Relaxed structures: InGa2As3

In InGa2As3, one Ga atom in 8 (site 2 of 3) was replaced by Be or Al. All runs used one cell of 24 atoms, in which the atoms and the lattice relaxed.

InGa2As3 (Pmm2), relaxed in PBEsol (GPAW):
{"group": "Pmm2", "cell": {"a": 4.107, "b": 12.368, "c": 5.826}, "sites": [["As", "1a", 0, 0, 0.2621], ["As", "1d", 0.5, 0.5, 0.7602], ["As", "2g", 0, 0.3426, 0.2615], ["As", "2h", 0.5, 0.1691, 0.7257], ["Ga", "1b", 0, 0.5, 0.003], ["Ga", "1c", 0.5, 0, 0.4981], ["Ga", "2h", 0.5, 0.3396, 0.5014], ["In", "2g", 0, 0.1709, 0.9997]]}

Be substituting for Ga (site 2 of 3) in InGa2As3 (Pmm2), 1 in 8, relaxed in r2SCAN (VASP):
{"group": "Amm2", "cell": {"a": 12.173, "b": 8.129, "c": 11.634}, "sites": [["As", "2a", 0, 0, 0.3678], ["As", "2a", 0, 0, 0.8695], ["As", "4c", 0.3458, 0, 0.3676], ["As", "4c", 0.3562, 0, 0.8738], ["As", "4e", 0.5, 0.237, 0.1117], ["As", "8f", 0.1715, 0.2497, 0.139], ["Be", "2b", 0.5, 0, 0.9996], ["Ga", "2b", 0.5, 0, 0.5039], ["Ga", "4d", 0, 0.2492, 0.7505], ["Ga", "8f", 0.3458, 0.2461, 0.7497], ["In", "4c", 0.1731, 0, 0.5001], ["In", "4c", 0.1773, 0, 0.9983]]}

Be substituting for Ga (site 2 of 3) in InGa2As3 (Pmm2), 1 in 8, relaxed in PBEsol (GPAW):
{"group": "Amm2", "cell": {"a": 12.164, "b": 8.131, "c": 11.624}, "sites": [["As", "2a", 0, 0, 0.3686], ["As", "2a", 0, 0, 0.8708], ["As", "4c", 0.3451, 0, 0.3677], ["As", "4c", 0.357, 0, 0.8752], ["As", "4e", 0.5, 0.2353, 0.1108], ["As", "8f", 0.1717, 0.2497, 0.138], ["Be", "2b", 0.5, 0, 0.0004], ["Ga", "2b", 0.5, 0, 0.5045], ["Ga", "4d", 0, 0.2491, 0.7505], ["Ga", "8f", 0.346, 0.2456, 0.7498], ["In", "4c", 0.173, 0, 0.5001], ["In", "4c", 0.1775, 0, 0.9981]]}

Al substituting for Ga (site 2 of 3) in InGa2As3 (Pmm2), 1 in 8, relaxed in r2SCAN (VASP):
{"group": "Amm2", "cell": {"a": 12.336, "b": 8.209, "c": 11.642}, "sites": [["Al", "2b", 0.5, 0, 0.9983], ["As", "2a", 0, 0, 0.368], ["As", "2a", 0, 0, 0.8679], ["As", "4c", 0.3436, 0, 0.3687], ["As", "4c", 0.3438, 0, 0.8688], ["As", "4e", 0.5, 0.2499, 0.1194], ["As", "8f", 0.1692, 0.2499, 0.138], ["Ga", "2b", 0.5, 0, 0.4985], ["Ga", "4d", 0, 0.2499, 0.2513], ["Ga", "8f", 0.3397, 0.2497, 0.7493], ["In", "4c", 0.1711, 0, 0.0003], ["In", "4c", 0.1712, 0, 0.5004]]}

Al substituting for Ga (site 2 of 3) in InGa2As3 (Pmm2), 1 in 8, relaxed in PBEsol (GPAW):
{"group": "Amm2", "cell": {"a": 12.343, "b": 8.221, "c": 11.633}, "sites": [["Al", "2b", 0.5, 0, 0.9987], ["As", "2a", 0, 0, 0.3688], ["As", "2a", 0, 0, 0.8688], ["As", "4c", 0.3426, 0, 0.369], ["As", "4c", 0.3431, 0, 0.8693], ["As", "4e", 0.5, 0.2497, 0.1195], ["As", "8f", 0.1691, 0.2499, 0.1369], ["Ga", "2b", 0.5, 0, 0.4987], ["Ga", "4d", 0, 0.25, 0.2513], ["Ga", "8f", 0.3395, 0.2498, 0.7494], ["In", "4c", 0.1709, 0, 0.5005], ["In", "4c", 0.171, 0, 0.0003]]}
